Relaxed structures: CdTe

In CdTe, a fraction x of the Te atoms was replaced by Se. Every composition used one cell of 12 atoms with 6 of these sites, and the atoms and the lattice relaxed.

CdTe (C2), relaxed in PBEsol:
{"group": "C2", "cell": {"a": 7.835, "b": 4.524, "c": 10.262, "beta": 90.0}, "sites": [["Cd", "2b", 0, 0.5035, 0.5], ["Cd", "4c", 0.2483, 0.2483, 0.8333], ["Te", "2a", 0, 0.5018, 0], ["Te", "4c", 0.2491, 0.2491, 0.3333]]}

Cd3TeSe2 (C2), relaxed in PBEsol:
{"group": "C2", "cell": {"a": 21.164, "b": 4.351, "c": 7.394, "beta": 110.44}, "sites": [["Cd", "2a", 0, 0.7881, 0], ["Cd", "2b", 0, 0.3915, 0.5], ["Cd", "4c", 0.1637, 0.0812, 0.4162], ["Cd", "4c", 0.1756, 0.5799, 0.9285], ["Se", "4c", 0.0852, 0.5824, 0.334], ["Se", "4c", 0.25, 0.3354, 0.7392], ["Te", "4c", 0.0853, 0.0813, 0.833]]}

CdSe (C2), relaxed in PBEsol:
{"group": "C2", "cell": {"a": 7.286, "b": 4.208, "c": 9.748, "beta": 90.0}, "sites": [["Cd", "2b", 0, 0.507, 0.5], ["Cd", "4c", 0.2465, 0.2465, 0.8333], ["Se", "2a", 0, 0.5035, 0], ["Se", "4c", 0.2482, 0.2482, 0.3333]]}
